Computed properties of Sc6Se2TeS3 (C2)

Sc6Se2TeS3 was modelled from Sc3SeS2 (Immm) by replacing 25% of the S by Te in an ordered pattern.

Structure relaxed by r2SCAN in the program VASP. Relaxed separately: PBEsol (VASP) and the machine-learned potential PET-OMAD-S.

Computing times, on virtual CPUs of a shared Intel Xeon server
Method | k-points | One run
r2SCAN (VASP) | 6×6×6 | 5.4 min on 12 CPUs
PBEsol (VASP) | 6×6×6 | 3.5 min on 4 CPUs
HSE06 (VASP) | 4×3×4 | 52 min on 16 CPUs
PET-OMAD-S | n/a | under 1 s on 1 CPU
One run is the wall time to compute the 12-atom cell from scratch, at fixed geometry with those k-points, plus any analysis of its bands, orbitals and charges, which differs between methods.

The formation energy's elemental references include the S8 molecule. The density of states is a broadened average over interpolated bands, and can be 20% or more from the value at the Fermi level itself.

The crystal is monoclinic (C2). Its primitive cell in extended XYZ format, in Å:
12
Lattice="3.8049 5.3927 0 -3.8547 5.4279 0 -1.9025 -2.6964 5.7855" pbc="T T T"
Te 1.89 5.401 1.856
S -1.94 5.419 1.883
S -0.012 2.705 3.897
S -3.842 2.723 3.795
Sc -5.569 2.74 5.576
Sc -2.115 2.705 5.576
Sc -0.168 5.549 3.86
Sc -3.711 5.29 3.86
Sc -1.923 7.939 2.149
Sc -1.957 2.899 2.149
Se -0.012 2.705 0.007
Se -0.037 8.115 0.106

At 0 K, PET-OMAD-S finds no imaginary vibration at the zone centre. Its r2SCAN energy of mixing from Sc3SeS2 and Sc3SeTe2 in the Immm structure is +10 meV/atom.

Method | Formation energy (eV/atom) | Volume per atom (Å³) | Bulk modulus (GPa) | Density of states within 0.4 eV of E_F (states/eV per atom)
r2SCAN | −1.858 | 19.98 | n/a | 0.44
PBEsol | −1.734 | 19.18 | n/a | 0.50
PET-OMAD-S | −1.764 | 19.11 | 90 | n/a

It has no band gap in r2SCAN, and the states at the Fermi level are mainly Sc d. r2SCAN in the program GPAW has no result, as it didn't converge within the allowed steps. PBEsol in the program GPAW has no result, as it didn't converge within the allowed steps.